Relaxed structures: Co2NiAl4

In Co2NiAl4, every Ni atom was replaced by Cu, Ir or Pt. Each began in the structure of Co2NiAl4, and the atoms and the lattice relaxed within its symmetry.

Co2NiAl4 (R-3m), relaxed in PBEsol (our DFT code):
{"group": "R-3m", "cell": {"a": 4.002, "c": 19.2}, "sites": [["Al", "6c", 0, 0, 0.1302], ["Al", "6c", 0, 0, 0.3837], ["Co", "6c", 0, 0, 0.2566], ["Ni", "3a", 0, 0, 0]]}

Co2NiAl4 (R-3m), relaxed in optPBE-vdW (VASP):
{"group": "R-3m", "cell": {"a": 4.046, "c": 19.462}, "sites": [["Al", "6c", 0, 0, 0.1302], ["Al", "6c", 0, 0, 0.3834], ["Co", "6c", 0, 0, 0.2559], ["Ni", "3a", 0, 0, 0]]}

Co2NiAl4 (R-3m), relaxed in HSE06 (our DFT code):
{"group": "R-3m", "cell": {"a": 3.985, "c": 19.178}, "sites": [["Al", "6c", 0, 0, 0.1305], ["Al", "6c", 0, 0, 0.3842], ["Co", "6c", 0, 0, 0.2572], ["Ni", "3a", 0, 0, 0]]}

Co2NiAl4 (R-3m), relaxed in LDA (SIESTA):
{"group": "R-3m", "cell": {"a": 3.965, "c": 19.006}, "sites": [["Al", "6c", 0, 0, 0.1301], ["Al", "6c", 0, 0, 0.3838], ["Co", "6c", 0, 0, 0.2566], ["Ni", "3a", 0, 0, 0]]}

Co2CuAl4 (R-3m), relaxed in PBEsol (our DFT code):
{"group": "R-3m", "cell": {"a": 4.049, "c": 19.102}, "sites": [["Al", "6c", 0, 0, 0.1319], ["Al", "6c", 0, 0, 0.3887], ["Co", "6c", 0, 0, 0.2582], ["Cu", "3a", 0, 0, 0]]}

Co2CuAl4 (R-3m), relaxed in optPBE-vdW (VASP):
{"group": "R-3m", "cell": {"a": 4.096, "c": 19.385}, "sites": [["Al", "6c", 0, 0, 0.132], ["Al", "6c", 0, 0, 0.3886], ["Co", "6c", 0, 0, 0.2575], ["Cu", "3a", 0, 0, 0]]}

Co2CuAl4 (R-3m), relaxed in LDA (SIESTA):
{"group": "R-3m", "cell": {"a": 4.013, "c": 18.903}, "sites": [["Al", "6c", 0, 0, 0.1319], ["Al", "6c", 0, 0, 0.3891], ["Co", "6c", 0, 0, 0.2584], ["Cu", "3a", 0, 0, 0]]}

Co2IrAl4 (R-3m), relaxed in PBEsol (our DFT code):
{"group": "R-3m", "cell": {"a": 4.078, "c": 19.416}, "sites": [["Al", "6c", 0, 0, 0.1311], ["Al", "6c", 0, 0, 0.3846], ["Co", "6c", 0, 0, 0.2544], ["Ir", "3a", 0, 0, 0]]}

Co2IrAl4 (R-3m), relaxed in optPBE-vdW (VASP):
{"group": "R-3m", "cell": {"a": 4.121, "c": 19.694}, "sites": [["Al", "6c", 0, 0, 0.1311], ["Al", "6c", 0, 0, 0.384], ["Co", "6c", 0, 0, 0.2534], ["Ir", "3a", 0, 0, 0]]}

Co2IrAl4 (R-3m), relaxed in LDA (SIESTA):
{"group": "R-3m", "cell": {"a": 4.049, "c": 19.252}, "sites": [["Al", "6c", 0, 0, 0.1314], ["Al", "6c", 0, 0, 0.3852], ["Co", "6c", 0, 0, 0.2544], ["Ir", "3a", 0, 0, 0]]}

Co2PtAl4 (R-3m), relaxed in PBEsol (our DFT code):
{"group": "R-3m", "cell": {"a": 4.079, "c": 19.495}, "sites": [["Al", "6c", 0, 0, 0.1328], ["Al", "6c", 0, 0, 0.3882], ["Co", "6c", 0, 0, 0.2558], ["Pt", "3a", 0, 0, 0]]}

Co2PtAl4 (R-3m), relaxed in optPBE-vdW (VASP):
{"group": "R-3m", "cell": {"a": 4.122, "c": 19.789}, "sites": [["Al", "6c", 0, 0, 0.1328], ["Al", "6c", 0, 0, 0.3879], ["Co", "6c", 0, 0, 0.2548], ["Pt", "3a", 0, 0, 0]]}

Co2PtAl4 (R-3m), relaxed in HSE06 (our DFT code):
{"group": "R-3m", "cell": {"a": 4.066, "c": 19.461}, "sites": [["Al", "6c", 0, 0, 0.133], ["Al", "6c", 0, 0, 0.3885], ["Co", "6c", 0, 0, 0.2559], ["Pt", "3a", 0, 0, 0]]}

Co2PtAl4 (R-3m), relaxed in LDA (SIESTA):
{"group": "R-3m", "cell": {"a": 4.049, "c": 19.332}, "sites": [["Al", "6c", 0, 0, 0.1329], ["Al", "6c", 0, 0, 0.3888], ["Co", "6c", 0, 0, 0.2558], ["Pt", "3a", 0, 0, 0]]}

Co2IrAl4 (R-3m), held on the lattice of Co2NiAl4, relaxed in r2SCAN (our DFT code):
{"group": "R-3m", "cell": {"a": 4.004, "c": 19.218}, "sites": [["Al", "6c", 0, 0, 0.1315], ["Al", "6c", 0, 0, 0.3857], ["Co", "6c", 0, 0, 0.2541], ["Ir", "3a", 0, 0, 0]]}

Co2IrAl4 (R-3m), held on the lattice of Co2NiAl4, relaxed in PBEsol (our DFT code):
{"group": "R-3m", "cell": {"a": 4.002, "c": 19.2}, "sites": [["Al", "6c", 0, 0, 0.1316], ["Al", "6c", 0, 0, 0.3859], ["Co", "6c", 0, 0, 0.2543], ["Ir", "3a", 0, 0, 0]]}

Co2IrAl4 (R-3m), held on the lattice of Co2NiAl4, relaxed in optPBE-vdW (VASP):
{"group": "R-3m", "cell": {"a": 4.046, "c": 19.462}, "sites": [["Al", "6c", 0, 0, 0.1315], ["Al", "6c", 0, 0, 0.3854], ["Co", "6c", 0, 0, 0.2534], ["Ir", "3a", 0, 0, 0]]}

Co2IrAl4 (R-3m), held on the lattice of Co2NiAl4, relaxed in LDA (SIESTA):
{"group": "R-3m", "cell": {"a": 3.965, "c": 19.005}, "sites": [["Al", "6c", 0, 0, 0.1319], ["Al", "6c", 0, 0, 0.3867], ["Co", "6c", 0, 0, 0.2544], ["Ir", "3a", 0, 0, 0]]}
